Relaxed structures: TaSnPtS6

Hydrostatic pressure was applied to TaSnPtS6. The atoms and the lattice relaxed at each pressure.

TaSnPtS6 (P3m1), relaxed in LDA (GPAW):
{"group": "P3m1", "cell": {"a": 3.489, "c": 16.334}, "sites": [["Pt", "1a", 0, 0, 0.329], ["S", "1b", "1/3", "2/3", 0.2542], ["S", "1b", "1/3", "2/3", 0.5695], ["S", "1b", "1/3", "2/3", 0.9202], ["S", "1c", "2/3", "1/3", 0.0971], ["S", "1c", "2/3", "1/3", 0.404], ["S", "1c", "2/3", "1/3", 0.7552], ["Sn", "1a", 0, 0, 0.6624], ["Ta", "1a", 0, 0, 0.0086]]}

TaSnPtS6 (P3m1), relaxed in vdW-DF-cx (SIESTA):
{"group": "P3m1", "cell": {"a": 3.529, "c": 16.757}, "sites": [["Pt", "1a", 0, 0, 0.3295], ["S", "1b", "1/3", "2/3", 0.2546], ["S", "1b", "1/3", "2/3", 0.5694], ["S", "1b", "1/3", "2/3", 0.9212], ["S", "1c", "2/3", "1/3", 0.0953], ["S", "1c", "2/3", "1/3", 0.4045], ["S", "1c", "2/3", "1/3", 0.755], ["Sn", "1a", 0, 0, 0.6622], ["Ta", "1a", 0, 0, 0.0082]]}

TaSnPtS6 (P3m1), at 1 GPa, relaxed in rev-vdW-DF2 (VASP):
{"group": "P3m1", "cell": {"a": 3.527, "c": 16.567}, "sites": [["Pt", "1a", 0, 0, 0.3299], ["S", "1b", "1/3", "2/3", 0.2546], ["S", "1b", "1/3", "2/3", 0.5695], ["S", "1b", "1/3", "2/3", 0.9197], ["S", "1c", "2/3", "1/3", 0.0961], ["S", "1c", "2/3", "1/3", 0.4054], ["S", "1c", "2/3", "1/3", 0.7548], ["Sn", "1a", 0, 0, 0.6622], ["Ta", "1a", 0, 0, 0.0078]]}

TaSnPtS6 (P3m1), at 1 GPa, relaxed in LDA (GPAW):
{"group": "P3m1", "cell": {"a": 3.481, "c": 16.001}, "sites": [["Pt", "1a", 0, 0, 0.3298], ["S", "1b", "1/3", "2/3", 0.2534], ["S", "1b", "1/3", "2/3", 0.5667], ["S", "1b", "1/3", "2/3", 0.9184], ["S", "1c", "2/3", "1/3", 0.0991], ["S", "1c", "2/3", "1/3", 0.4063], ["S", "1c", "2/3", "1/3", 0.7562], ["Sn", "1a", 0, 0, 0.6616], ["Ta", "1a", 0, 0, 0.0086]]}

TaSnPtS6 (P3m1), at 1 GPa, relaxed in vdW-DF-cx (SIESTA):
{"group": "P3m1", "cell": {"a": 3.52, "c": 16.403}, "sites": [["Pt", "1a", 0, 0, 0.33], ["S", "1b", "1/3", "2/3", 0.2535], ["S", "1b", "1/3", "2/3", 0.5667], ["S", "1b", "1/3", "2/3", 0.9196], ["S", "1c", "2/3", "1/3", 0.0975], ["S", "1c", "2/3", "1/3", 0.4066], ["S", "1c", "2/3", "1/3", 0.7562], ["Sn", "1a", 0, 0, 0.6615], ["Ta", "1a", 0, 0, 0.0085]]}

TaSnPtS6 (P3m1), at 2 GPa, relaxed in rev-vdW-DF2 (VASP):
{"group": "P3m1", "cell": {"a": 3.519, "c": 16.292}, "sites": [["Pt", "1a", 0, 0, 0.3304], ["S", "1b", "1/3", "2/3", 0.2537], ["S", "1b", "1/3", "2/3", 0.5675], ["S", "1b", "1/3", "2/3", 0.9182], ["S", "1c", "2/3", "1/3", 0.0977], ["S", "1c", "2/3", "1/3", 0.4071], ["S", "1c", "2/3", "1/3", 0.7558], ["Sn", "1a", 0, 0, 0.6617], ["Ta", "1a", 0, 0, 0.0079]]}

TaSnPtS6 (P3m1), at 2 GPa, relaxed in LDA (GPAW):
{"group": "P3m1", "cell": {"a": 3.474, "c": 15.758}, "sites": [["Pt", "1a", 0, 0, 0.3303], ["S", "1b", "1/3", "2/3", 0.2526], ["S", "1b", "1/3", "2/3", 0.5647], ["S", "1b", "1/3", "2/3", 0.917], ["S", "1c", "2/3", "1/3", 0.1006], ["S", "1c", "2/3", "1/3", 0.408], ["S", "1c", "2/3", "1/3", 0.7571], ["Sn", "1a", 0, 0, 0.661], ["Ta", "1a", 0, 0, 0.0086]]}

TaSnPtS6 (P3m1), at 2 GPa, relaxed in vdW-DF-cx (SIESTA):
{"group": "P3m1", "cell": {"a": 3.511, "c": 16.144}, "sites": [["Pt", "1a", 0, 0, 0.3301], ["S", "1b", "1/3", "2/3", 0.2524], ["S", "1b", "1/3", "2/3", 0.5649], ["S", "1b", "1/3", "2/3", 0.9183], ["S", "1c", "2/3", "1/3", 0.0991], ["S", "1c", "2/3", "1/3", 0.408], ["S", "1c", "2/3", "1/3", 0.7573], ["Sn", "1a", 0, 0, 0.6612], ["Ta", "1a", 0, 0, 0.0086]]}

TaSnPtS6 (P3m1), at 3 GPa, relaxed in rev-vdW-DF2 (VASP):
{"group": "P3m1", "cell": {"a": 3.51, "c": 16.073}, "sites": [["Pt", "1a", 0, 0, 0.3306], ["S", "1b", "1/3", "2/3", 0.2529], ["S", "1b", "1/3", "2/3", 0.5659], ["S", "1b", "1/3", "2/3", 0.9171], ["S", "1c", "2/3", "1/3", 0.099], ["S", "1c", "2/3", "1/3", 0.4084], ["S", "1c", "2/3", "1/3", 0.7567], ["Sn", "1a", 0, 0, 0.6614], ["Ta", "1a", 0, 0, 0.008]]}

TaSnPtS6 (P3m1), at 3 GPa, relaxed in LDA (GPAW):
{"group": "P3m1", "cell": {"a": 3.467, "c": 15.562}, "sites": [["Pt", "1a", 0, 0, 0.3307], ["S", "1b", "1/3", "2/3", 0.252], ["S", "1b", "1/3", "2/3", 0.5631], ["S", "1b", "1/3", "2/3", 0.9159], ["S", "1c", "2/3", "1/3", 0.1018], ["S", "1c", "2/3", "1/3", 0.4094], ["S", "1c", "2/3", "1/3", 0.7578], ["Sn", "1a", 0, 0, 0.6606], ["Ta", "1a", 0, 0, 0.0087]]}

TaSnPtS6 (P3m1), at 3 GPa, relaxed in vdW-DF-cx (SIESTA):
{"group": "P3m1", "cell": {"a": 3.504, "c": 15.918}, "sites": [["Pt", "1a", 0, 0, 0.3308], ["S", "1b", "1/3", "2/3", 0.252], ["S", "1b", "1/3", "2/3", 0.5629], ["S", "1b", "1/3", "2/3", 0.9171], ["S", "1c", "2/3", "1/3", 0.1004], ["S", "1c", "2/3", "1/3", 0.4097], ["S", "1c", "2/3", "1/3", 0.7579], ["Sn", "1a", 0, 0, 0.6605], ["Ta", "1a", 0, 0, 0.0087]]}
